Li4Ta3NbO12 (R3)

This crystal was built from LiTaO3 (R3c) by replacing 25% of the Ta by Nb in an ordered pattern.

PBEsol: plane-wave DFT (Quantum ESPRESSO), gave the structure
MACE-MPA-0: machine-learned potential, relaxed for itself

Computing times, on virtual CPUs of a shared server
Method | k-points | One run
PBEsol (Quantum ESPRESSO) | 5×5×5 | 3.6 min on 8 CPUs
MACE-MPA-0 | n/a | under 1 s on 1 CPU
One run is the wall time to compute the 20-atom cell from scratch, at fixed geometry with those k-points, plus any analysis of its bands, orbitals and charges, which differs between methods.

data_Li4Ta3NbO12
_symmetry_space_group_name_H-M 'R3'
_symmetry_Int_Tables_number 146
_cell_length_a 5.136
_cell_length_b 5.136
_cell_length_c 27.555
_cell_angle_alpha 90
_cell_angle_beta 90
_cell_angle_gamma 120
loop_
_atom_site_label
_atom_site_fract_x
_atom_site_fract_y
_atom_site_fract_z
Li1 0 0 0.1404
Li2 0 0 0.6416
Li3 0 0 0.3922
Li4 0 0 0.8914
O1 0.3446 0.0474 0.2842
O2 0.0108 0.3801 0.1177
O3 0.2857 0.3232 0.201
O4 0.3443 0.2972 0.0343
Nb1 0 0 0.5
Ta1 0 0 0.9997
Ta2 0 0 0.2497
Ta3 0 0 0.7498

At 0 K, MACE-MPA-0 finds no imaginary vibration in a supercell of 80 atoms.

Property | Method and value
Band gap (eV) | PBEsol gives 3.58
Formation energy (eV/atom) | PBEsol gives −2.745, MACE-MPA-0 gives −2.822
Volume per atom (Å³) | PBEsol gives 10.49, MACE-MPA-0 gives 10.91
Bulk modulus (GPa) | MACE-MPA-0 gives 112

In PBEsol the gap is nearly direct in this ordered cell; the valence edge is mainly O p; the conduction edge is mainly Ta d and Nb d.

The measured band gap is 4.09 eV (Dömer et al., 2024; one of 2 reports; on samples of about this composition whose sites are disordered), while PBEsol gives 3.58 eV. The measured lattice constant a is 5.1505 Å (Huband et al., 2017; on samples of about this composition whose sites are disordered), while PBEsol gives 5.136 Å for the parent's cell size. The measured lattice constant c is 13.7914 Å (Huband et al., 2017; on samples of about this composition whose sites are disordered), while PBEsol gives 13.778 Å for the parent's cell size.